Relaxed structures: Ga3PAs2

Biaxial strain was applied to Ga3PAs2 in the (001) plane. Positive strain is tensile. The atoms and the rest of the lattice relaxed, so that the only stress is the imposed one.

Ga3PAs2 (I-4m2), relaxed in WC (GPAW):
{"group": "I-4m2", "cell": {"a": 3.978, "c": 16.824}, "sites": [["As", "4f", 0, 0.5, 0.0852], ["Ga", "2b", 0, 0, 0.5], ["Ga", "4e", 0, 0, 0.1704], ["P", "2d", 0, 0.5, 0.75]]}

Ga3PAs2 (I-4m2), relaxed in vdW-DF-cx (SIESTA):
{"group": "I-4m2", "cell": {"a": 4.001, "c": 16.926}, "sites": [["As", "4f", 0, 0.5, 0.0853], ["Ga", "2b", 0, 0, 0.5], ["Ga", "4e", 0, 0, 0.1706], ["P", "2d", 0, 0.5, 0.75]]}

Ga3PAs2 (I-4m2), -1.2% biaxial strain in the (001) plane, relaxed in r2SCAN (VASP):
{"group": "I-4m2", "cell": {"a": 3.91, "c": 16.933}, "sites": [["As", "4f", 0, 0.5, 0.0852], ["Ga", "2b", 0, 0, 0.5], ["Ga", "4e", 0, 0, 0.1705], ["P", "2d", 0, 0.5, 0.75]]}

Ga3PAs2 (I-4m2), -1.2% biaxial strain in the (001) plane, relaxed in PBEsol (VASP):
{"group": "I-4m2", "cell": {"a": 3.905, "c": 16.903}, "sites": [["As", "4f", 0, 0.5, 0.0853], ["Ga", "2b", 0, 0, 0.5], ["Ga", "4e", 0, 0, 0.1707], ["P", "2d", 0, 0.5, 0.75]]}

Ga3PAs2 (I-4m2), -1.2% biaxial strain in the (001) plane, relaxed in WC (GPAW):
{"group": "I-4m2", "cell": {"a": 3.93, "c": 17.013}, "sites": [["As", "4f", 0, 0.5, 0.0852], ["Ga", "2b", 0, 0, 0.5], ["Ga", "4e", 0, 0, 0.1704], ["P", "2d", 0, 0.5, 0.75]]}

Ga3PAs2 (I-4m2), -1.2% biaxial strain in the (001) plane, relaxed in vdW-DF-cx (SIESTA):
{"group": "I-4m2", "cell": {"a": 3.953, "c": 17.107}, "sites": [["As", "4f", 0, 0.5, 0.0853], ["Ga", "2b", 0, 0, 0.5], ["Ga", "4e", 0, 0, 0.1706], ["P", "2d", 0, 0.5, 0.75]]}

Ga3PAs2 (I-4m2), +1.2% biaxial strain in the (001) plane, relaxed in r2SCAN (VASP):
{"group": "I-4m2", "cell": {"a": 4.005, "c": 16.586}, "sites": [["As", "4f", 0, 0.5, 0.0852], ["Ga", "2b", 0, 0, 0.5], ["Ga", "4e", 0, 0, 0.1705], ["P", "2d", 0, 0.5, 0.75]]}

Ga3PAs2 (I-4m2), +1.2% biaxial strain in the (001) plane, relaxed in PBEsol (VASP):
{"group": "I-4m2", "cell": {"a": 4.0, "c": 16.542}, "sites": [["As", "4f", 0, 0.5, 0.0853], ["Ga", "2b", 0, 0, 0.5], ["Ga", "4e", 0, 0, 0.1708], ["P", "2d", 0, 0.5, 0.75]]}

Ga3PAs2 (I-4m2), +1.2% biaxial strain in the (001) plane, relaxed in WC (GPAW):
{"group": "I-4m2", "cell": {"a": 4.025, "c": 16.631}, "sites": [["As", "4f", 0, 0.5, 0.0852], ["Ga", "2b", 0, 0, 0.5], ["Ga", "4e", 0, 0, 0.1704], ["P", "2d", 0, 0.5, 0.75]]}

Ga3PAs2 (I-4m2), +1.2% biaxial strain in the (001) plane, relaxed in vdW-DF-cx (SIESTA):
{"group": "I-4m2", "cell": {"a": 4.049, "c": 16.74}, "sites": [["As", "4f", 0, 0.5, 0.0854], ["Ga", "2b", 0, 0, 0.5], ["Ga", "4e", 0, 0, 0.1706], ["P", "2d", 0, 0.5, 0.75]]}

Ga3PAs2 (I-4m2), +2.4% biaxial strain in the (001) plane, relaxed in r2SCAN (VASP):
{"group": "I-4m2", "cell": {"a": 4.052, "c": 16.406}, "sites": [["As", "4f", 0, 0.5, 0.0853], ["Ga", "2b", 0, 0, 0.5], ["Ga", "4e", 0, 0, 0.1706], ["P", "2d", 0, 0.5, 0.75]]}

Ga3PAs2 (I-4m2), +2.4% biaxial strain in the (001) plane, relaxed in PBEsol (VASP):
{"group": "I-4m2", "cell": {"a": 4.047, "c": 16.354}, "sites": [["As", "4f", 0, 0.5, 0.0854], ["Ga", "2b", 0, 0, 0.5], ["Ga", "4e", 0, 0, 0.1708], ["P", "2d", 0, 0.5, 0.75]]}

Ga3PAs2 (I-4m2), +2.4% biaxial strain in the (001) plane, relaxed in WC (GPAW):
{"group": "I-4m2", "cell": {"a": 4.073, "c": 16.433}, "sites": [["As", "4f", 0, 0.5, 0.0853], ["Ga", "2b", 0, 0, 0.5], ["Ga", "4e", 0, 0, 0.1705], ["P", "2d", 0, 0.5, 0.75]]}

Ga3PAs2 (I-4m2), +2.4% biaxial strain in the (001) plane, relaxed in vdW-DF-cx (SIESTA):
{"group": "I-4m2", "cell": {"a": 4.097, "c": 16.552}, "sites": [["As", "4f", 0, 0.5, 0.0854], ["Ga", "2b", 0, 0, 0.5], ["Ga", "4e", 0, 0, 0.1706], ["P", "2d", 0, 0.5, 0.75]]}

Ga3PAs2 (I-4m2), +2.4% biaxial strain in the (001) plane, other dimensions held, relaxed in r2SCAN (VASP):
{"group": "I-4m2", "cell": {"a": 4.052, "c": 16.761}, "sites": [["As", "4f", 0, 0.5, 0.0852], ["Ga", "2b", 0, 0, 0.5], ["Ga", "4e", 0, 0, 0.1704], ["P", "2d", 0, 0.5, 0.75]]}

Ga3PAs2 (I-4m2), +2.4% biaxial strain in the (001) plane, other dimensions held, relaxed in PBEsol (VASP):
{"group": "I-4m2", "cell": {"a": 4.047, "c": 16.724}, "sites": [["As", "4f", 0, 0.5, 0.0853], ["Ga", "2b", 0, 0, 0.5], ["Ga", "4e", 0, 0, 0.1707], ["P", "2d", 0, 0.5, 0.75]]}

Ga3PAs2 (I-4m2), +2.4% biaxial strain in the (001) plane, other dimensions held, relaxed in WC (GPAW):
{"group": "I-4m2", "cell": {"a": 4.073, "c": 16.824}, "sites": [["As", "4f", 0, 0.5, 0.0852], ["Ga", "2b", 0, 0, 0.5], ["Ga", "4e", 0, 0, 0.1704], ["P", "2d", 0, 0.5, 0.75]]}

Ga3PAs2 (I-4m2), +2.4% biaxial strain in the (001) plane, other dimensions held, relaxed in vdW-DF-cx (SIESTA):
{"group": "I-4m2", "cell": {"a": 4.097, "c": 16.929}, "sites": [["As", "4f", 0, 0.5, 0.0853], ["Ga", "2b", 0, 0, 0.5], ["Ga", "4e", 0, 0, 0.1705], ["P", "2d", 0, 0.5, 0.75]]}
